Relaxed structures: CdZn5S3Se3

The amount of Ga in CdZn5S3Se3 was varied, by putting it in place of one Zn atom (site 3 of 5) in cells of 48 and 12 atoms. In each cell the atoms and the lattice relaxed.

Ga substituting for Zn (site 3 of 5) in CdZn5S3Se3 (P3m1), 5% Ga, spin-polarized, relaxed in r2SCAN (VASP):
{"group": "P3m1", "cell": {"a": 7.929, "c": 19.595}, "sites": [["Cd", "1b", "1/3", "2/3", 0.4924], ["Cd", "3d", 0.3368, 0.1684, 0.4948], ["Ga", "1a", 0, 0, 0.3303], ["S", "1b", "1/3", "2/3", 0.3629], ["S", "1c", "2/3", "1/3", 0.0393], ["S", "1c", "2/3", "1/3", 0.7154], ["S", "3d", 0.1663, 0.3327, 0.7154], ["S", "3d", 0.1668, 0.3336, 0.039], ["S", "3d", 0.3452, 0.1726, 0.3649], ["Se", "1a", 0, 0, 0.2008], ["Se", "1a", 0, 0, 0.5536], ["Se", "1b", "1/3", "2/3", 0.8774], ["Se", "3d", 0.0025, 0.5013, 0.5555], ["Se", "3d", 0.3334, 0.1667, 0.878], ["Se", "3d", 0.5001, 0.0002, 0.2018], ["Zn", "1a", 0, 0, 0.6789], ["Zn", "1b", "1/3", "2/3", 0.0026], ["Zn", "1c", "2/3", "1/3", 0.1578], ["Zn", "1c", "2/3", "1/3", 0.8343], ["Zn", "3d", 0.0004, 0.5002, 0.6805], ["Zn", "3d", 0.0006, 0.5003, 0.3268], ["Zn", "3d", 0.1664, 0.3328, 0.8343], ["Zn", "3d", 0.1679, 0.3357, 0.1575], ["Zn", "3d", 0.3334, 0.1667, 0.0033]]}

Ga substituting for Zn (site 3 of 5) in CdZn5S3Se3 (P3m1), 5% Ga, spin-polarized, relaxed in PBEsol (VASP):
{"group": "P3m1", "cell": {"a": 7.884, "c": 19.489}, "sites": [["Cd", "1b", "1/3", "2/3", 0.4924], ["Cd", "3d", 0.3364, 0.1682, 0.4948], ["Ga", "1a", 0, 0, 0.3303], ["S", "1b", "1/3", "2/3", 0.3633], ["S", "1c", "2/3", "1/3", 0.0392], ["S", "1c", "2/3", "1/3", 0.7149], ["S", "3d", 0.1664, 0.3328, 0.7149], ["S", "3d", 0.1667, 0.3335, 0.0391], ["S", "3d", 0.3429, 0.1715, 0.365], ["Se", "1a", 0, 0, 0.2012], ["Se", "1a", 0, 0, 0.5536], ["Se", "1b", "1/3", "2/3", 0.8774], ["Se", "3d", 0.0025, 0.5013, 0.5552], ["Se", "3d", 0.3334, 0.1667, 0.8778], ["Se", "3d", 0.5002, 0.0005, 0.2023], ["Zn", "1a", 0, 0, 0.6791], ["Zn", "1b", "1/3", "2/3", 0.0028], ["Zn", "1c", "2/3", "1/3", 0.1577], ["Zn", "1c", "2/3", "1/3", 0.8338], ["Zn", "3d", 0.0004, 0.5002, 0.6805], ["Zn", "3d", 0.0013, 0.5006, 0.3273], ["Zn", "3d", 0.1664, 0.3329, 0.8338], ["Zn", "3d", 0.1682, 0.3363, 0.1576], ["Zn", "3d", 0.3335, 0.1667, 0.0032]]}

Ga substituting for Zn (site 3 of 5) in CdZn5S3Se3 (P3m1), 20% Ga, relaxed in r2SCAN (VASP):
12
Lattice="4.0287 0 0 -2.0144 -3.489 0 0 0 -19.419" pbc="T T T"
Se 0 0 -17.018
Zn 2.014 -1.163 -16.199
S 2.014 -1.163 -13.866
Zn 0 -2.326 -13.21
Se 0 -2.326 -10.753
Cd 0 0 -9.619
S 0 0 -7.054
Ga 0 -2.326 -6.454
Se 0 -2.326 -3.907
Zn 2.014 -1.163 -3.069
S 2.014 -1.163 -0.742
Zn 0 0 -0.057

Ga substituting for Zn (site 3 of 5) in CdZn5S3Se3 (P3m1), 20% Ga, relaxed in PBEsol (VASP):
12
Lattice="4.0056 0 0 -2.0028 -3.469 0 0 0 -19.332" pbc="T T T"
Se 0 0 -16.938
Zn 2.003 -1.156 -16.121
S 2.003 -1.156 -13.799
Zn 0 -2.313 -13.157
Se 0 -2.313 -10.71
Cd 0 0 -9.584
S 0 0 -7.043
Ga 0 -2.313 -6.424
Se 0 -2.313 -3.885
Zn 2.003 -1.156 -3.046
S 2.003 -1.156 -0.729
Zn 0 0 -0.056
